SrPtAl (P-6m2)

SrPtAl was built from BaPtSb (P-6m2) by replacing Sb by Al, then replacing Ba by Sr.

How was it computed?
The geometry is from PBEsol (VASP, 450 eV cutoff) under symmetry constraints. Values from the machine-learned potential PET-OMat-S follow a separate relaxation.

Computing times, on virtual CPUs of a shared server
Method | k-points | One run
PBEsol (VASP) | 10×10×7 | 27 s on 1 CPU
r2SCAN (VASP) | 10×10×7 | 84 s on 1 CPU
PET-OMat-S | n/a | under 1 s on 1 CPU
One run is the wall time to compute the 3-atom cell from scratch, at fixed geometry with those k-points, plus any analysis of its bands, orbitals and charges, which differs between methods.

The density of states is a broadened average over interpolated bands, and can be 20% or more from the value at the Fermi level itself.

Where are the atoms?
data_SrPtAl
_symmetry_space_group_name_H-M 'P-6m2'
_symmetry_Int_Tables_number 187
_cell_length_a 4.266
_cell_length_b 4.266
_cell_length_c 4.605
_cell_angle_alpha 90
_cell_angle_beta 90
_cell_angle_gamma 120
loop_
_atom_site_label
_atom_site_fract_x
_atom_site_fract_y
_atom_site_fract_z
Al1 0.6667 0.3333 0.5
Sr1 0 0 0
Pt1 0.3333 0.6667 0.5

What does the calculation predict?
Property | PBEsol | PET-OMat-S
Formation energy (eV/atom) | −0.755 | −0.804
Volume per atom (Å³) | 24.19 | 25.06
Bulk modulus (GPa) | n/a | 54
Density of states within 0.4 eV of E_F (states/eV per atom) | 0.60 | n/a

It has no band gap in PBEsol.

What is known of its stability?
At 0 K, PET-OMat-S finds no imaginary vibration in a supercell of 24 atoms.